Relaxed structures: Nb5Mo

A uniaxial stress strained Nb5Mo along [010]. Positive strain is tensile. Indices refer to the conventional cell of the ordered crystal (Cmmm). On the cubic axes of the simpler crystal in which Nb and Mo aren't told apart, [010] is of the type <110>. The atoms and the rest of the lattice relaxed, so that the only stress is the imposed one.

Nb5Mo (Cmmm), relaxed in r2SCAN+SOC (our DFT code):
{"group": "Cmmm", "cell": {"a": 4.641, "b": 13.898, "c": 3.266}, "sites": [["Mo", "2c", 0, 0.5, 0.5], ["Nb", "2a", 0, 0, 0], ["Nb", "4i", 0, 0.3389, 0], ["Nb", "4j", 0, 0.1678, 0.5]]}

Nb5Mo (Cmmm), relaxed in HSEsol (our DFT code) (doubtful: differences from other cells or methods may come from unequal k-meshes, smearings or other settings):
{"group": "Cmmm", "cell": {"a": 4.442, "b": 14.123, "c": 3.251}, "sites": [["Mo", "2c", 0, 0.5, 0.5], ["Nb", "2a", 0, 0, 0], ["Nb", "4i", 0, 0.34, 0], ["Nb", "4j", 0, 0.1692, 0.5]]}

Nb5Mo (Cmmm), -1.2% uniaxial strain along [010], relaxed in r2SCAN (our DFT code):
{"group": "Cmmm", "cell": {"a": 4.687, "b": 13.751, "c": 3.27}, "sites": [["Mo", "2c", 0, 0.5, 0.5], ["Nb", "2a", 0, 0, 0], ["Nb", "4i", 0, 0.3386, 0], ["Nb", "4j", 0, 0.1675, 0.5]]}

Nb5Mo (Cmmm), -1.2% uniaxial strain along [010], relaxed in PBEsol (our DFT code):
{"group": "Cmmm", "cell": {"a": 4.629, "b": 13.63, "c": 3.245}, "sites": [["Mo", "2c", 0, 0.5, 0.5], ["Nb", "2a", 0, 0, 0], ["Nb", "4i", 0, 0.3377, 0], ["Nb", "4j", 0, 0.167, 0.5]]}

Nb5Mo (Cmmm), -1.2% uniaxial strain along [010], relaxed in r2SCAN+SOC (our DFT code):
{"group": "Cmmm", "cell": {"a": 4.686, "b": 13.756, "c": 3.268}, "sites": [["Mo", "2c", 0, 0.5, 0.5], ["Nb", "2a", 0, 0, 0], ["Nb", "4i", 0, 0.3388, 0], ["Nb", "4j", 0, 0.1675, 0.5]]}

Nb5Mo (Cmmm), -1.2% uniaxial strain along [010], relaxed in TM (VASP):
{"group": "Cmmm", "cell": {"a": 4.662, "b": 13.69, "c": 3.264}, "sites": [["Mo", "2c", 0, 0.5, 0.5], ["Nb", "2a", 0, 0, 0], ["Nb", "4i", 0, 0.338, 0], ["Nb", "4j", 0, 0.1674, 0.5]]}

Nb5Mo (Cmmm), -1.2% uniaxial strain along [010], relaxed in HSE06 (our DFT code) (doubtful: differences from other cells or methods may come from unequal k-meshes, smearings or other settings):
{"group": "Cmmm", "cell": {"a": 4.498, "b": 14.075, "c": 3.279}, "sites": [["Mo", "2c", 0, 0.5, 0.5], ["Nb", "2a", 0, 0, 0], ["Nb", "4i", 0, 0.3403, 0], ["Nb", "4j", 0, 0.1695, 0.5]]}

Nb5Mo (Cmmm), -2.4% uniaxial strain along [010], relaxed in r2SCAN (our DFT code):
{"group": "Cmmm", "cell": {"a": 4.725, "b": 13.584, "c": 3.281}, "sites": [["Mo", "2c", 0, 0.5, 0.5], ["Nb", "2a", 0, 0, 0], ["Nb", "4i", 0, 0.3385, 0], ["Nb", "4j", 0, 0.1673, 0.5]]}

Nb5Mo (Cmmm), -2.4% uniaxial strain along [010], relaxed in PBEsol (our DFT code):
{"group": "Cmmm", "cell": {"a": 4.672, "b": 13.464, "c": 3.253}, "sites": [["Mo", "2c", 0, 0.5, 0.5], ["Nb", "2a", 0, 0, 0], ["Nb", "4i", 0, 0.3376, 0], ["Nb", "4j", 0, 0.1668, 0.5]]}

Nb5Mo (Cmmm), -2.4% uniaxial strain along [010], relaxed in r2SCAN+SOC (our DFT code):
{"group": "Cmmm", "cell": {"a": 4.728, "b": 13.589, "c": 3.276}, "sites": [["Mo", "2c", 0, 0.5, 0.5], ["Nb", "2a", 0, 0, 0], ["Nb", "4i", 0, 0.3387, 0], ["Nb", "4j", 0, 0.1671, 0.5]]}

Nb5Mo (Cmmm), -2.4% uniaxial strain along [010], relaxed in TM (VASP):
{"group": "Cmmm", "cell": {"a": 4.696, "b": 13.523, "c": 3.275}, "sites": [["Mo", "2c", 0, 0.5, 0.5], ["Nb", "2a", 0, 0, 0], ["Nb", "4i", 0, 0.3379, 0], ["Nb", "4j", 0, 0.1672, 0.5]]}

Nb5Mo (Cmmm), -2.4% uniaxial strain along [010], relaxed in HSE06 (our DFT code) (doubtful: differences from other cells or methods may come from unequal k-meshes, smearings or other settings):
{"group": "Cmmm", "cell": {"a": 4.558, "b": 13.905, "c": 3.273}, "sites": [["Mo", "2c", 0, 0.5, 0.5], ["Nb", "2a", 0, 0, 0], ["Nb", "4i", 0, 0.3401, 0], ["Nb", "4j", 0, 0.1693, 0.5]]}

Nb5Mo (Cmmm), -3.6% uniaxial strain along [010], relaxed in r2SCAN (our DFT code):
{"group": "Cmmm", "cell": {"a": 4.755, "b": 13.417, "c": 3.296}, "sites": [["Mo", "2c", 0, 0.5, 0.5], ["Nb", "2a", 0, 0, 0], ["Nb", "4i", 0, 0.3384, 0], ["Nb", "4j", 0, 0.1671, 0.5]]}

Nb5Mo (Cmmm), -3.6% uniaxial strain along [010], relaxed in PBEsol (our DFT code):
{"group": "Cmmm", "cell": {"a": 4.704, "b": 13.298, "c": 3.265}, "sites": [["Mo", "2c", 0, 0.5, 0.5], ["Nb", "2a", 0, 0, 0], ["Nb", "4i", 0, 0.3376, 0], ["Nb", "4j", 0, 0.1667, 0.5]]}

Nb5Mo (Cmmm), -3.6% uniaxial strain along [010], relaxed in LDA (VASP):
{"group": "Cmmm", "cell": {"a": 4.668, "b": 13.222, "c": 3.239}, "sites": [["Mo", "2c", 0, 0.5, 0.5], ["Nb", "2a", 0, 0, 0], ["Nb", "4i", 0, 0.3373, 0], ["Nb", "4j", 0, 0.1666, 0.5]]}

Nb5Mo (Cmmm), -3.6% uniaxial strain along [010], relaxed in r2SCAN+SOC (our DFT code):
{"group": "Cmmm", "cell": {"a": 4.761, "b": 13.422, "c": 3.289}, "sites": [["Mo", "2c", 0, 0.5, 0.5], ["Nb", "2a", 0, 0, 0], ["Nb", "4i", 0, 0.3386, 0], ["Nb", "4j", 0, 0.1668, 0.5]]}

Nb5Mo (Cmmm), -3.6% uniaxial strain along [010], relaxed in TM (VASP):
{"group": "Cmmm", "cell": {"a": 4.723, "b": 13.357, "c": 3.29}, "sites": [["Mo", "2c", 0, 0.5, 0.5], ["Nb", "2a", 0, 0, 0], ["Nb", "4i", 0, 0.3378, 0], ["Nb", "4j", 0, 0.167, 0.5]]}

Nb5Mo (Cmmm), -3.6% uniaxial strain along [010], relaxed in HSEsol (our DFT code) (doubtful: differences from other cells or methods may come from unequal k-meshes, smearings or other settings):
{"group": "Cmmm", "cell": {"a": 4.596, "b": 13.612, "c": 3.246}, "sites": [["Mo", "2c", 0, 0.5, 0.5], ["Nb", "2a", 0, 0, 0], ["Nb", "4i", 0, 0.3396, 0], ["Nb", "4j", 0, 0.1684, 0.5]]}

Nb5Mo (Cmmm), -3.6% uniaxial strain along [010], relaxed in HSE06 (our DFT code) (doubtful: differences from other cells or methods may come from unequal k-meshes, smearings or other settings):
{"group": "Cmmm", "cell": {"a": 4.621, "b": 13.734, "c": 3.269}, "sites": [["Mo", "2c", 0, 0.5, 0.5], ["Nb", "2a", 0, 0, 0], ["Nb", "4i", 0, 0.3399, 0], ["Nb", "4j", 0, 0.1687, 0.5]]}

Nb5Mo (Cmmm), -3.6% uniaxial strain along [010], other dimensions held, relaxed in r2SCAN (our DFT code):
{"group": "Cmmm", "cell": {"a": 4.631, "b": 13.417, "c": 3.269}, "sites": [["Mo", "2c", 0, 0.5, 0.5], ["Nb", "2a", 0, 0, 0], ["Nb", "4i", 0, 0.3378, 0], ["Nb", "4j", 0, 0.1672, 0.5]]}

Nb5Mo (Cmmm), -3.6% uniaxial strain along [010], other dimensions held, relaxed in PBEsol (our DFT code):
{"group": "Cmmm", "cell": {"a": 4.579, "b": 13.298, "c": 3.243}, "sites": [["Mo", "2c", 0, 0.5, 0.5], ["Nb", "2a", 0, 0, 0], ["Nb", "4i", 0, 0.3371, 0], ["Nb", "4j", 0, 0.1667, 0.5]]}

Nb5Mo (Cmmm), -3.6% uniaxial strain along [010], other dimensions held, relaxed in r2SCAN+SOC (our DFT code):
{"group": "Cmmm", "cell": {"a": 4.632, "b": 13.422, "c": 3.267}, "sites": [["Mo", "2c", 0, 0.5, 0.5], ["Nb", "2a", 0, 0, 0], ["Nb", "4i", 0, 0.338, 0], ["Nb", "4j", 0, 0.1671, 0.5]]}

Nb5Mo (Cmmm), -3.6% uniaxial strain along [010], other dimensions held, relaxed in TM (VASP):
{"group": "Cmmm", "cell": {"a": 4.617, "b": 13.357, "c": 3.259}, "sites": [["Mo", "2c", 0, 0.5, 0.5], ["Nb", "2a", 0, 0, 0], ["Nb", "4i", 0, 0.3373, 0], ["Nb", "4j", 0, 0.167, 0.5]]}

Nb5Mo (Cmmm), -3.6% uniaxial strain along [010], other dimensions held, relaxed in HSE06 (our DFT code) (doubtful: differences from other cells or methods may come from unequal k-meshes, smearings or other settings):
{"group": "Cmmm", "cell": {"a": 4.466, "b": 13.734, "c": 3.275}, "sites": [["Mo", "2c", 0, 0.5, 0.5], ["Nb", "2a", 0, 0, 0], ["Nb", "4i", 0, 0.3393, 0], ["Nb", "4j", 0, 0.1687, 0.5]]}
